Computed properties of AlIn3P2AsSb (Pm)

AlIn3P2AsSb was derived from In4P2AsSb (Pm; itself made from In4P3As by substitution) by replacing 25% of the In by Al in an ordered pattern.

How was it computed?
VASP relaxed the cell in r2SCAN, with PBE PAW potentials (Al, P, As, In_d, Sb), a 450 eV cutoff, Gaussian smearing of 0.02 eV. A copy was also relaxed with PBEsol (VASP) and the machine-learned potential PET-OMat-S+D3(BJ).

Computing times, on virtual CPUs of a shared AMD EPYC server
Method | k-points | One run
r2SCAN (VASP) | 4×6×4 | 5.4 min on 2 CPUs
PBEsol (VASP) | 4×6×4 | 2.5 min on 1 CPU
revTPSS (VASP) | 4×6×4 | 3.9 min on 2 CPUs
PET-OMat-S+D3(BJ) | n/a | under 1 s on 1 CPU
One run is the wall time to compute the 8-atom cell from scratch, at fixed geometry with those k-points, plus any analysis of its bands, orbitals and charges, which differs between methods.

The formation energy's elemental references include orthorhombic P.

Where are the atoms?
The crystal is monoclinic, Pm (No. 6), with a = 7.340 Å, b = 4.238 Å, c = 7.403 Å, β = 109.3°. Its sites are P 1a (0.359, 0, 0.121), 1b (0.885, 1/2, 0.114); As 1b (0.376, 1/2, 0.627); Al 1a (0.009, 0, 0.022); In 1b (0.003, 1/2, 0.480), 1b (0.500, 1/2, 0.006), 1a (0.486, 0, 0.487); Sb 1a (0.881, 0, 0.643).

What is known of its stability?
At 0 K, r2SCAN finds no imaginary vibration at the zone centre. Its r2SCAN energy of mixing from In4P2AsSb and Al4P2AsSb in the Pm structure is +20 meV/atom.

What does the calculation predict?
Band gap (eV): r2SCAN gives 0.08, PBEsol gives 0.00
Formation energy (eV/atom): r2SCAN gives −0.337, PBEsol gives −0.171, PET-OMat-S+D3(BJ) gives −0.148
Volume per atom (Å³): r2SCAN gives 27.17, PBEsol gives 26.90, PET-OMat-S+D3(BJ) gives 26.99
Bulk modulus (GPa): PET-OMat-S+D3(BJ) gives 57

The r2SCAN gap is so narrow that the bands may be crossed or inverted. The tight-binding model GFN1-xTB has no result, as it failed a test of convergence.